Relaxed structures: PbCaFeNbO6

In PbCaFeNbO6, every Nb atom was replaced by Ta or Bi. Each began in the structure of PbCaFeNbO6, and the atoms and the lattice relaxed within its symmetry.

PbCaFeNbO6 (F-43m), spin-polarized, unstable to distortion according to a learned potential, relaxed in r2SCAN (VASP):
{"group": "F-43m", "cell": {"a": 7.929}, "sites": [["Ca", "4d", 0.25, 0.25, 0.75], ["Fe", "4a", 0, 0, 0], ["Nb", "4b", 0, 0, 0.5], ["O", "24f", 0, 0, 0.2511], ["Pb", "4c", 0.25, 0.25, 0.25]]}

PbCaFeBiO6 (F-43m), spin-polarized, unstable to distortion according to a learned potential, relaxed in PBE (GPAW):
{"group": "F-43m", "cell": {"a": 8.196}, "sites": [["Bi", "4b", 0, 0, 0.5], ["Ca", "4d", 0.25, 0.25, 0.75], ["Fe", "4a", 0, 0, 0], ["O", "24f", 0, 0, 0.2303], ["Pb", "4c", 0.25, 0.25, 0.25]]}

PbCaFeBiO6 (F-43m), spin-polarized, unstable to distortion according to a learned potential, relaxed in r2SCAN (VASP) (doubtful):
{"group": "F-43m", "cell": {"a": 8.087}, "sites": [["Bi", "4b", 0, 0, 0.5], ["Ca", "4d", 0.25, 0.25, 0.75], ["Fe", "4a", 0, 0, 0], ["O", "24f", 0, 0, 0.2437], ["Pb", "4c", 0.25, 0.25, 0.25]]}

PbCaFeBiO6 (F-43m), held on the lattice of PbCaFeNbO6, spin-polarized, relaxed in PBE (GPAW):
{"group": "F-43m", "cell": {"a": 7.996}, "sites": [["Bi", "4b", 0, 0, 0.5], ["Ca", "4d", 0.25, 0.25, 0.75], ["Fe", "4a", 0, 0, 0], ["O", "24f", 0, 0, 0.2326], ["Pb", "4c", 0.25, 0.25, 0.25]]}
